Orthorhombic FeCoNiPt from first principles

FeCoNiPt was built from FeCoPt2 (Pmmm; itself made from CoPt by substitution) by making a 1 + 1 superlattice of Pt and Ni (001) planes ({100} on the underlying tetragonal axes).

How was it computed?
The geometry is from PBEsol (VASP, 450 eV cutoff) under symmetry constraints. Single-point runs followed with rSCAN (Quantum ESPRESSO). Values from the machine-learned potential MACE-MPA-0 follow a separate relaxation.

Computing times, on virtual CPUs of a shared server
Method | k-points | One run
PBEsol (VASP) | 14×10×7 | not given
rSCAN (Quantum ESPRESSO) | 14×10×7 | 9.4 min on 16 CPUs
MACE-MPA-0 | n/a | under 1 s on 1 CPU
One run is the wall time to compute the 4-atom cell from scratch, at fixed geometry with those k-points, plus any analysis of its bands, orbitals and charges, which differs between methods.

Bulk FeCoNiPt (1 + 1 superlattice) was computed with parallel spins. At its relaxed geometry under PBEsol, the lower of two antiparallel starts ends about 25 meV per magnetic atom higher, and no other order was tried.

Where are the atoms?
{"space_group": "Pmm2 (No. 25)", "abc_angstrom": [2.593, 3.597, 5.123], "angles": [90, 90, 90], "sites": [["Fe", "1a", 0, 0, 0.4814], ["Co", "1a", 0, 0, 0.02], ["Ni", "1d", 0.5, 0.5, 0.2461], ["Pt", "1d", 0.5, 0.5, 0.7524]]}

What does the calculation predict?
Property | PBEsol | MACE-MPA-0 | rSCAN
Formation energy (eV/atom) | −0.081 | −0.101 | n/a
Spin moment per atom (μB) | 1.36 | n/a | 1.56
Volume per atom (Å³) | 11.94 | 12.62 | n/a
Bulk modulus (GPa) | n/a | 201 | n/a

It has no band gap in PBEsol, and the states at the Fermi level are mainly Co d, Fe d and Ni d.

What has been measured?
A sample of this composition has been made, with a cell that fits Fm-3m (Kitagawa, 2022).

What is known of its stability?
At 0 K, MACE-MPA-0 finds no imaginary vibration in a supercell of 64 atoms.